Computed properties of Sn5GePb4 (Imm2)

Sn5GePb4 was modelled from Sn5GeSi4 (Imm2; itself made from Si by substitution) by replacing Si by Pb.

LDA: plane-wave DFT (GPAW), gave the structure
PET-MAD-S 1.6: machine-learned potential, relaxed for itself

Computing times, on virtual CPUs of a shared server
Method | k-points | One run
LDA (GPAW) | 6×6×6 | 12 min on 8 CPUs
r2SCAN (VASP) | 6×6×6 | not given
PET-MAD-S 1.6 | n/a | under 1 s on 1 CPU
One run is the wall time to compute the 10-atom cell from scratch, at fixed geometry with those k-points, plus any analysis of its bands, orbitals and charges, which differs between methods.

The density of states is a broadened average over interpolated bands, and can be 20% or more from the value at the Fermi level itself.

The crystal is orthorhombic (Imm2). Its primitive cell in extended XYZ format, in Å:
10
Lattice="0 -4.6082 0 0 0 6.5138 -11.5106 2.3041 3.2569" pbc="T T T"
Pb -4.587 -2.304 4.933
Pb -6.923 0 8.19
Pb -9.371 -2.304 4.921
Pb -2.14 0 1.665
Ge 0 0 3.325
Sn -4.533 0 3.245
Sn -6.977 -2.304 6.502
Sn -9.328 0 3.232
Sn 0 -2.304 4.721
Sn -2.183 -2.304 6.489

Property | Method and value
Formation energy (eV/atom) | LDA gives 0.158, PET-MAD-S 1.6 gives 0.122
Volume per atom (Å³) | LDA gives 34.55, PET-MAD-S 1.6 gives 36.56
Bulk modulus (GPa) | PET-MAD-S 1.6 gives 39
Density of states at E_F (states/eV per atom) | LDA gives 0.16

It has no band gap in LDA, and the states at the Fermi level are mainly Sn p and Pb p.

At 0 K, PET-MAD-S 1.6 finds no imaginary vibration in a supercell of 40 atoms. In LDA it is unstable against its elements.